Relaxed structures: Sc5In2N7

Hydrostatic pressure was applied to Sc5In2N7. The atoms and the lattice relaxed at each pressure.

Sc5In2N7 (I4/mmm), at 3 GPa, relaxed in PBEsol (VASP):
{"group": "I4/mmm", "cell": {"a": 3.18, "c": 31.724}, "sites": [["In", "4e", 0, 0, 0.4272], ["N", "2b", 0, 0, 0.5], ["N", "4e", 0, 0, 0.0725], ["N", "4e", 0, 0, 0.2149], ["N", "4e", 0, 0, 0.3537], ["Sc", "2a", 0, 0, 0], ["Sc", "4e", 0, 0, 0.1449], ["Sc", "4e", 0, 0, 0.2848]]}

Sc5In2N7 (I4/mmm), at 6 GPa, relaxed in PBEsol (VASP):
{"group": "I4/mmm", "cell": {"a": 3.166, "c": 31.571}, "sites": [["In", "4e", 0, 0, 0.4272], ["N", "2b", 0, 0, 0.5], ["N", "4e", 0, 0, 0.0725], ["N", "4e", 0, 0, 0.2149], ["N", "4e", 0, 0, 0.3537], ["Sc", "2a", 0, 0, 0], ["Sc", "4e", 0, 0, 0.1448], ["Sc", "4e", 0, 0, 0.2849]]}

Sc5In2N7 (I4/mmm), at 9 GPa, relaxed in PBEsol (VASP):
{"group": "I4/mmm", "cell": {"a": 3.153, "c": 31.429}, "sites": [["In", "4e", 0, 0, 0.4272], ["N", "2b", 0, 0, 0.5], ["N", "4e", 0, 0, 0.0724], ["N", "4e", 0, 0, 0.2148], ["N", "4e", 0, 0, 0.3538], ["Sc", "2a", 0, 0, 0], ["Sc", "4e", 0, 0, 0.1447], ["Sc", "4e", 0, 0, 0.2849]]}
